Relaxed structures: Sr2Zn2As3

Biaxial strain was applied to Sr2Zn2As3 in the (001) plane. Positive strain is tensile. The atoms and the rest of the lattice relaxed, so that the only stress is the imposed one.

Sr2Zn2As3 (C2/m), relaxed in r2SCAN (VASP):
{"group": "C2/m", "cell": {"a": 16.284, "b": 4.284, "c": 11.97, "beta": 126.35}, "sites": [["As", "4i", 0.075, 0.5, 0.6251], ["As", "4i", 0.1088, 0, 0.9562], ["As", "4i", 0.1504, 0.5, 0.2944], ["Sr", "4i", 0.1069, 0, 0.4505], ["Sr", "4i", 0.2338, 0, 0.837], ["Zn", "4i", 0.0379, 0.5, 0.8126], ["Zn", "4i", 0.088, 0, 0.1496]]}

Sr2Zn2As3 (C2/m), relaxed in PBEsol (GPAW):
{"group": "C2/m", "cell": {"a": 16.103, "b": 4.253, "c": 11.863, "beta": 126.5}, "sites": [["As", "4i", 0.077, 0.5, 0.6257], ["As", "4i", 0.1094, 0, 0.956], ["As", "4i", 0.151, 0.5, 0.2956], ["Sr", "4i", 0.1056, 0, 0.4484], ["Sr", "4i", 0.2343, 0, 0.8375], ["Zn", "4i", 0.0396, 0.5, 0.8117], ["Zn", "4i", 0.0878, 0, 0.1494]]}

Sr2Zn2As3 (C2/m), relaxed in N12 (VASP):
{"group": "C2/m", "cell": {"a": 16.062, "b": 4.241, "c": 11.819, "beta": 126.4}, "sites": [["As", "4i", 0.0762, 0.5, 0.6243], ["As", "4i", 0.1101, 0, 0.9573], ["As", "4i", 0.1532, 0.5, 0.2983], ["Sr", "4i", 0.1012, 0, 0.4429], ["Sr", "4i", 0.2336, 0, 0.8359], ["Zn", "4i", 0.0377, 0.5, 0.8139], ["Zn", "4i", 0.0863, 0, 0.1504]]}

Sr2Zn2As3 (C2/m), -1.2% biaxial strain in the (001) plane, relaxed in r2SCAN (VASP):
{"group": "C2/m", "cell": {"a": 16.091, "b": 4.232, "c": 11.983, "beta": 125.8}, "sites": [["As", "4i", 0.0749, 0.5, 0.6242], ["As", "4i", 0.1094, 0, 0.9571], ["As", "4i", 0.1509, 0.5, 0.2947], ["Sr", "4i", 0.1079, 0, 0.4516], ["Sr", "4i", 0.233, 0, 0.8364], ["Zn", "4i", 0.0384, 0.5, 0.813], ["Zn", "4i", 0.0878, 0, 0.1496]]}

Sr2Zn2As3 (C2/m), -1.2% biaxial strain in the (001) plane, relaxed in PBEsol (GPAW):
{"group": "C2/m", "cell": {"a": 15.91, "b": 4.201, "c": 11.881, "beta": 125.93}, "sites": [["As", "4i", 0.0769, 0.5, 0.6248], ["As", "4i", 0.1101, 0, 0.9572], ["As", "4i", 0.1518, 0.5, 0.296], ["Sr", "4i", 0.1066, 0, 0.4495], ["Sr", "4i", 0.2335, 0, 0.8369], ["Zn", "4i", 0.0398, 0.5, 0.812], ["Zn", "4i", 0.0874, 0, 0.1495]]}

Sr2Zn2As3 (C2/m), -1.2% biaxial strain in the (001) plane, relaxed in N12 (VASP):
{"group": "C2/m", "cell": {"a": 15.87, "b": 4.191, "c": 11.84, "beta": 125.91}, "sites": [["As", "4i", 0.0763, 0.5, 0.6234], ["As", "4i", 0.1108, 0, 0.9585], ["As", "4i", 0.1538, 0.5, 0.2985], ["Sr", "4i", 0.1021, 0, 0.4439], ["Sr", "4i", 0.2326, 0, 0.8352], ["Zn", "4i", 0.038, 0.5, 0.8142], ["Zn", "4i", 0.0861, 0, 0.1505]]}

Sr2Zn2As3 (C2/m), -2.4% biaxial strain in the (001) plane, relaxed in r2SCAN (VASP):
{"group": "C2/m", "cell": {"a": 15.895, "b": 4.181, "c": 12.004, "beta": 125.24}, "sites": [["As", "4i", 0.0746, 0.5, 0.6235], ["As", "4i", 0.1101, 0, 0.9586], ["As", "4i", 0.1519, 0.5, 0.2954], ["Sr", "4i", 0.1087, 0, 0.4526], ["Sr", "4i", 0.2319, 0, 0.8355], ["Zn", "4i", 0.0384, 0.5, 0.8143], ["Zn", "4i", 0.088, 0, 0.1502]]}

Sr2Zn2As3 (C2/m), -2.4% biaxial strain in the (001) plane, relaxed in PBEsol (GPAW):
{"group": "C2/m", "cell": {"a": 15.717, "b": 4.15, "c": 11.911, "beta": 125.35}, "sites": [["As", "4i", 0.0764, 0.5, 0.6241], ["As", "4i", 0.1107, 0, 0.9584], ["As", "4i", 0.1528, 0.5, 0.2964], ["Sr", "4i", 0.1078, 0, 0.4505], ["Sr", "4i", 0.2327, 0, 0.8363], ["Zn", "4i", 0.0398, 0.5, 0.8124], ["Zn", "4i", 0.0871, 0, 0.1497]]}

Sr2Zn2As3 (C2/m), -2.4% biaxial strain in the (001) plane, relaxed in N12 (VASP):
{"group": "C2/m", "cell": {"a": 15.677, "b": 4.141, "c": 11.873, "beta": 125.39}, "sites": [["As", "4i", 0.0761, 0.5, 0.6224], ["As", "4i", 0.1115, 0, 0.9595], ["As", "4i", 0.1546, 0.5, 0.2983], ["Sr", "4i", 0.1035, 0, 0.4449], ["Sr", "4i", 0.2317, 0, 0.8347], ["Zn", "4i", 0.0382, 0.5, 0.8143], ["Zn", "4i", 0.0859, 0, 0.1502]]}

Sr2Zn2As3 (C2/m), -3.6% biaxial strain in the (001) plane, relaxed in r2SCAN (VASP):
{"group": "C2/m", "cell": {"a": 15.7, "b": 4.129, "c": 12.026, "beta": 124.68}, "sites": [["As", "4i", 0.0749, 0.5, 0.6226], ["As", "4i", 0.111, 0, 0.9599], ["As", "4i", 0.1519, 0.5, 0.2953], ["Sr", "4i", 0.1098, 0, 0.4535], ["Sr", "4i", 0.2314, 0, 0.8348], ["Zn", "4i", 0.0396, 0.5, 0.8143], ["Zn", "4i", 0.0866, 0, 0.15]]}

Sr2Zn2As3 (C2/m), -3.6% biaxial strain in the (001) plane, relaxed in PBEsol (GPAW):
{"group": "C2/m", "cell": {"a": 15.524, "b": 4.099, "c": 11.949, "beta": 124.77}, "sites": [["As", "4i", 0.0761, 0.5, 0.6234], ["As", "4i", 0.1115, 0, 0.9598], ["As", "4i", 0.1538, 0.5, 0.2969], ["Sr", "4i", 0.1088, 0, 0.4513], ["Sr", "4i", 0.2318, 0, 0.8356], ["Zn", "4i", 0.0397, 0.5, 0.8128], ["Zn", "4i", 0.0869, 0, 0.1499]]}

Sr2Zn2As3 (C2/m), -3.6% biaxial strain in the (001) plane, relaxed in N12 (VASP):
{"group": "C2/m", "cell": {"a": 15.484, "b": 4.09, "c": 11.918, "beta": 124.85}, "sites": [["As", "4i", 0.0758, 0.5, 0.6215], ["As", "4i", 0.1123, 0, 0.9608], ["As", "4i", 0.1554, 0.5, 0.2984], ["Sr", "4i", 0.1049, 0, 0.4458], ["Sr", "4i", 0.2307, 0, 0.8341], ["Zn", "4i", 0.0383, 0.5, 0.8145], ["Zn", "4i", 0.0855, 0, 0.15]]}

Sr2Zn2As3 (C2/m), -3.6% biaxial strain in the (001) plane, other dimensions held, relaxed in r2SCAN (VASP):
{"group": "C2/m", "cell": {"a": 15.7, "b": 4.129, "c": 11.819, "beta": 125.33}, "sites": [["As", "4i", 0.0758, 0.5, 0.6239], ["As", "4i", 0.1104, 0, 0.9584], ["As", "4i", 0.1528, 0.5, 0.2973], ["Sr", "4i", 0.1089, 0, 0.4524], ["Sr", "4i", 0.2325, 0, 0.8359], ["Zn", "4i", 0.039, 0.5, 0.8126], ["Zn", "4i", 0.0879, 0, 0.1504]]}

Sr2Zn2As3 (C2/m), -3.6% biaxial strain in the (001) plane, other dimensions held, relaxed in PBEsol (GPAW):
{"group": "C2/m", "cell": {"a": 15.524, "b": 4.099, "c": 11.713, "beta": 125.49}, "sites": [["As", "4i", 0.0777, 0.5, 0.6246], ["As", "4i", 0.1112, 0, 0.9586], ["As", "4i", 0.1541, 0.5, 0.2991], ["Sr", "4i", 0.1073, 0, 0.45], ["Sr", "4i", 0.233, 0, 0.8364], ["Zn", "4i", 0.0402, 0.5, 0.8117], ["Zn", "4i", 0.0878, 0, 0.1506]]}

Sr2Zn2As3 (C2/m), -3.6% biaxial strain in the (001) plane, other dimensions held, relaxed in N12 (VASP):
{"group": "C2/m", "cell": {"a": 15.484, "b": 4.09, "c": 11.671, "beta": 125.42}, "sites": [["As", "4i", 0.0772, 0.5, 0.6231], ["As", "4i", 0.1116, 0, 0.9594], ["As", "4i", 0.156, 0.5, 0.3012], ["Sr", "4i", 0.1036, 0, 0.4452], ["Sr", "4i", 0.2323, 0, 0.8353], ["Zn", "4i", 0.0384, 0.5, 0.8127], ["Zn", "4i", 0.0865, 0, 0.1511]]}
